Cs2Ga2P2O (C2/m)

Cs2Ga2P2O was modelled from Cs2Ga2As2O (C2/m) by replacing As by P.

Structure relaxed by r2SCAN in the program VASP. Also run on that structure: the hybrid HSE06 (VASP). Relaxed separately: PBEsol (VASP) and the machine-learned potential SevenNet-l3i5.

Computing times, on virtual CPUs of a shared Intel Xeon server
Method | k-points | One run
r2SCAN (VASP) | 7×7×4 | 3.5 min on 6 CPUs
PBEsol (VASP) | 7×7×4 | 2.7 min on 2 CPUs
r2SCAN+D3(BJ) (VASP) | 7×7×4 | 6.5 min on 2 CPUs
OFR2 (VASP) | 7×7×4 | 88 s on 8 CPUs
r2SCANh (VASP) | 4×4×2 | 4.2 min on 16 CPUs
HSE06 (VASP) | 4×4×2 | 5.5 min on 16 CPUs
SevenNet-l3i5 | n/a | under 1 s on 1 CPU
One run is the wall time to compute the 7-atom cell from scratch, at fixed geometry with those k-points, plus any analysis of its bands, orbitals and charges, which differs between methods.

The formation energy's elemental references include orthorhombic P.

The crystal is monoclinic (C2/m). Its primitive cell in extended XYZ format, in Å:
7
Lattice="6.0597 -1.9918 -0.0205 6.0597 1.9918 -0.0205 -4.245 0 7.3029" pbc="T T T"
O 0 0 0
Ga 1.848 0 0.372
Ga 6.026 0 6.89
P -0.829 0 5.787
P 8.704 0 1.475
Cs 2.439 0 4.853
Cs 5.435 0 2.409

At 0 K, PBEsol finds no imaginary vibration at the zone centre.

Property | r2SCAN | HSE06 | PBEsol | SevenNet-l3i5
Band gap (eV) | 1.55 | 2.04 | 1.19 | n/a
Formation energy (eV/atom) | −0.978 | n/a | −0.870 | −0.793
Volume per atom (Å³) | 25.13 | n/a | 24.28 | 26.65
Bulk modulus (GPa) | 34 | n/a | 34 | 19
Harmonic-mean electron mass (m_e) | 0.327 | n/a | 0.306 | n/a
Harmonic-mean hole mass (m_e) | 1.72 | n/a | 1.65 | n/a
Shear modulus (GPa) | 23 | n/a | 23 | 11
Debye temperature from elasticity (K) | 254 | n/a | 251 | 175

In r2SCAN the gap is indirect; the valence edge is mainly P p.